Relaxed structures: Ti6TaAlC4

One point defect at a time was put into Ti6TaAlC4: Ti vacancy (site 1 of 3); Ti vacancy (site 3 of 3); H interstitial. The perfect cell has 48 atoms. Its lattice was held, and the atoms relaxed.

A neutral Ti vacancy (site 1 of 3) in Ti6TaAlC4 (P-6m2), 48-atom cell, relaxed in r2SCAN:
{"group": "P3m1", "cell": {"a": 6.089, "c": 19.133}, "sites": [["Al", "1c", "2/3", "1/3", 0.0003], ["Al", "3d", 0.167, 0.334, 0.9985], ["C", "1a", 0, 0, 0.3111], ["C", "1a", 0, 0, 0.6876], ["C", "1b", "1/3", "2/3", 0.1765], ["C", "1b", "1/3", "2/3", 0.8222], ["C", "3d", 0.0001, 0.5001, 0.6875], ["C", "3d", 0.3334, 0.1667, 0.8225], ["C", "3d", 0.3407, 0.1704, 0.178], ["C", "3d", 0.5, 0, 0.3125], ["Ta", "1c", "2/3", "1/3", 0.5001], ["Ta", "3d", 0.1664, 0.3328, 0.4998], ["Ti", "1a", 0, 0, 0.8793], ["Ti", "1b", "1/3", "2/3", 0.3706], ["Ti", "1b", "1/3", "2/3", 0.6289], ["Ti", "1c", "2/3", "1/3", 0.2476], ["Ti", "1c", "2/3", "1/3", 0.7544], ["Ti", "3d", 0.0001, 0.5, 0.8791], ["Ti", "3d", 0.1638, 0.3277, 0.2441], ["Ti", "3d", 0.1667, 0.3334, 0.7544], ["Ti", "3d", 0.3325, 0.1662, 0.3721], ["Ti", "3d", 0.3334, 0.1667, 0.629], ["Ti", "3d", 0.5034, 0.0069, 0.1228]]}

A neutral Ti vacancy (site 1 of 3) in Ti6TaAlC4 (P-6m2), 48-atom cell, relaxed in PBEsol:
{"group": "P3m1", "cell": {"a": 6.048, "c": 18.979}, "sites": [["Al", "1c", "2/3", "1/3", 0.0002], ["Al", "3d", 0.1671, 0.3342, 0.9986], ["C", "1a", 0, 0, 0.3117], ["C", "1a", 0, 0, 0.6874], ["C", "1b", "1/3", "2/3", 0.1772], ["C", "1b", "1/3", "2/3", 0.8219], ["C", "3d", 0, 0.5, 0.6873], ["C", "3d", 0.3333, 0.1667, 0.8222], ["C", "3d", 0.3377, 0.1688, 0.1777], ["C", "3d", 0.5002, 0.0004, 0.3126], ["Ta", "1c", "2/3", "1/3", 0.5003], ["Ta", "3d", 0.1669, 0.3338, 0.4999], ["Ti", "1a", 0, 0, 0.8792], ["Ti", "1b", "1/3", "2/3", 0.3711], ["Ti", "1b", "1/3", "2/3", 0.6287], ["Ti", "1c", "2/3", "1/3", 0.2477], ["Ti", "1c", "2/3", "1/3", 0.7544], ["Ti", "3d", 0.1643, 0.3285, 0.2445], ["Ti", "3d", 0.1667, 0.3335, 0.7544], ["Ti", "3d", 0.3321, 0.166, 0.3723], ["Ti", "3d", 0.3333, 0.1667, 0.6287], ["Ti", "3d", 0.5001, 0.0001, 0.8791], ["Ti", "3d", 0.5032, 0.0063, 0.1227]]}

A neutral Ti vacancy (site 3 of 3) in Ti6TaAlC4 (P-6m2), 48-atom cell, relaxed in r2SCAN:
{"group": "P3m1", "cell": {"a": 6.089, "c": 19.133}, "sites": [["Al", "1a", 0, 0, 0.0002], ["Al", "3d", 0.5024, 0.0048, 0.9994], ["C", "1b", "1/3", "2/3", 0.3105], ["C", "1b", "1/3", "2/3", 0.6879], ["C", "1c", "2/3", "1/3", 0.1783], ["C", "1c", "2/3", "1/3", 0.8229], ["C", "3d", 0.1668, 0.3336, 0.8231], ["C", "3d", 0.1723, 0.3445, 0.1736], ["C", "3d", 0.3334, 0.1667, 0.6881], ["C", "3d", 0.3466, 0.1733, 0.3153], ["Ta", "1a", 0, 0, 0.4979], ["Ta", "3d", 0.0061, 0.503, 0.5016], ["Ti", "1a", 0, 0, 0.7546], ["Ti", "1b", "1/3", "2/3", 0.118], ["Ti", "1b", "1/3", "2/3", 0.8803], ["Ti", "1c", "2/3", "1/3", 0.3734], ["Ti", "1c", "2/3", "1/3", 0.6292], ["Ti", "3d", 0.0003, 0.5001, 0.7548], ["Ti", "3d", 0.1626, 0.3253, 0.3675], ["Ti", "3d", 0.1669, 0.3339, 0.6289], ["Ti", "3d", 0.3269, 0.1634, 0.1233], ["Ti", "3d", 0.3335, 0.1668, 0.8796], ["Ti", "3d", 0.5002, 0.0003, 0.2453]]}

A neutral Ti vacancy (site 3 of 3) in Ti6TaAlC4 (P-6m2), 48-atom cell, relaxed in PBEsol:
{"group": "P3m1", "cell": {"a": 6.048, "c": 18.979}, "sites": [["Al", "1a", 0, 0, 0.0004], ["Al", "3d", 0.5018, 0.0036, 0.9996], ["C", "1b", "1/3", "2/3", 0.3111], ["C", "1b", "1/3", "2/3", 0.6875], ["C", "1c", "2/3", "1/3", 0.1788], ["C", "1c", "2/3", "1/3", 0.8224], ["C", "3d", 0.1668, 0.3336, 0.8225], ["C", "3d", 0.1717, 0.3433, 0.1747], ["C", "3d", 0.3334, 0.1667, 0.6876], ["C", "3d", 0.3453, 0.1726, 0.3153], ["Ta", "1a", 0, 0, 0.4984], ["Ta", "3d", 0.0047, 0.5024, 0.5011], ["Ti", "1a", 0, 0, 0.7543], ["Ti", "1b", "1/3", "2/3", 0.1188], ["Ti", "1b", "1/3", "2/3", 0.8799], ["Ti", "1c", "2/3", "1/3", 0.3738], ["Ti", "1c", "2/3", "1/3", 0.6286], ["Ti", "3d", 0.0002, 0.5001, 0.7545], ["Ti", "3d", 0.1631, 0.3262, 0.3681], ["Ti", "3d", 0.1669, 0.3339, 0.6285], ["Ti", "3d", 0.3272, 0.1636, 0.1236], ["Ti", "3d", 0.3334, 0.1667, 0.8793], ["Ti", "3d", 0.5001, 0.0002, 0.2455]]}

A neutral H interstitial in Ti6TaAlC4 (P-6m2), 48-atom cell, relaxed in r2SCAN:
{"group": "P3m1", "cell": {"a": 6.089, "c": 19.133}, "sites": [["Al", "1c", "2/3", "1/3", 0.0004], ["Al", "3d", 0.1667, 0.3334, 0.0004], ["C", "1a", 0, 0, 0.312], ["C", "1a", 0, 0, 0.6883], ["C", "1b", "1/3", "2/3", 0.1767], ["C", "1b", "1/3", "2/3", 0.8241], ["C", "3d", 0.3332, 0.1666, 0.8243], ["C", "3d", 0.3332, 0.1666, 0.1766], ["C", "3d", 0.5002, 0.0004, 0.6892], ["C", "3d", 0.5004, 0.0008, 0.3118], ["H", "1a", 0, 0, 0.5435], ["Ta", "1c", "2/3", "1/3", 0.501], ["Ta", "3d", 0.1721, 0.3442, 0.4998], ["Ti", "1a", 0, 0, 0.12], ["Ti", "1a", 0, 0, 0.8809], ["Ti", "1b", "1/3", "2/3", 0.3705], ["Ti", "1b", "1/3", "2/3", 0.6303], ["Ti", "1c", "2/3", "1/3", 0.2448], ["Ti", "1c", "2/3", "1/3", 0.7565], ["Ti", "3d", 0.0001, 0.5, 0.12], ["Ti", "3d", 0.0002, 0.5001, 0.8809], ["Ti", "3d", 0.1666, 0.3332, 0.2449], ["Ti", "3d", 0.1667, 0.3333, 0.756], ["Ti", "3d", 0.3343, 0.1671, 0.3705], ["Ti", "3d", 0.3363, 0.1681, 0.6308]]}

A neutral H interstitial in Ti6TaAlC4 (P-6m2), 48-atom cell, relaxed in PBEsol:
{"group": "P3m1", "cell": {"a": 6.048, "c": 18.979}, "sites": [["Al", "1c", "2/3", "1/3", 0.0003], ["Al", "3d", 0.1667, 0.3334, 0.0003], ["C", "1a", 0, 0, 0.3124], ["C", "1a", 0, 0, 0.6882], ["C", "1b", "1/3", "2/3", 0.1773], ["C", "1b", "1/3", "2/3", 0.8234], ["C", "3d", 0.3332, 0.1666, 0.8235], ["C", "3d", 0.3333, 0.1666, 0.1772], ["C", "3d", 0.5002, 0.0004, 0.6885], ["C", "3d", 0.5003, 0.0007, 0.3122], ["H", "1a", 0, 0, 0.5499], ["Ta", "1c", "2/3", "1/3", 0.4998], ["Ta", "3d", 0.172, 0.344, 0.4998], ["Ti", "1a", 0, 0, 0.1203], ["Ti", "1a", 0, 0, 0.8803], ["Ti", "1b", "1/3", "2/3", 0.3707], ["Ti", "1b", "1/3", "2/3", 0.6297], ["Ti", "1c", "2/3", "1/3", 0.2451], ["Ti", "1c", "2/3", "1/3", 0.7558], ["Ti", "3d", 0.0001, 0.5, 0.1204], ["Ti", "3d", 0.0002, 0.5001, 0.8803], ["Ti", "3d", 0.1666, 0.3332, 0.2452], ["Ti", "3d", 0.1667, 0.3334, 0.7555], ["Ti", "3d", 0.3341, 0.167, 0.371], ["Ti", "3d", 0.3352, 0.1676, 0.63]]}

A neutral H interstitial in Ti6TaAlC4 (P-6m2), 48-atom cell, relaxed in r2SCAN+D3(BJ)-ATM:
{"group": "P3m1", "cell": {"a": 6.073, "c": 19.061}, "sites": [["Al", "1c", "2/3", "1/3", 0.0004], ["Al", "3d", 0.1667, 0.3334, 0.0004], ["C", "1a", 0, 0, 0.3121], ["C", "1a", 0, 0, 0.6883], ["C", "1b", "1/3", "2/3", 0.1767], ["C", "1b", "1/3", "2/3", 0.8241], ["C", "3d", 0.3332, 0.1666, 0.8243], ["C", "3d", 0.3332, 0.1666, 0.1766], ["C", "3d", 0.5002, 0.0004, 0.689], ["C", "3d", 0.5004, 0.0008, 0.3118], ["H", "1a", 0, 0, 0.5452], ["Ta", "1c", "2/3", "1/3", 0.5008], ["Ta", "3d", 0.172, 0.344, 0.4998], ["Ti", "1a", 0, 0, 0.1197], ["Ti", "1a", 0, 0, 0.8811], ["Ti", "1b", "1/3", "2/3", 0.3707], ["Ti", "1b", "1/3", "2/3", 0.63], ["Ti", "1c", "2/3", "1/3", 0.2448], ["Ti", "1c", "2/3", "1/3", 0.7563], ["Ti", "3d", 0.0001, 0.5, 0.1197], ["Ti", "3d", 0.0002, 0.5001, 0.8811], ["Ti", "3d", 0.1666, 0.3332, 0.2449], ["Ti", "3d", 0.1667, 0.3333, 0.756], ["Ti", "3d", 0.3342, 0.1671, 0.3708], ["Ti", "3d", 0.3361, 0.168, 0.6304]]}
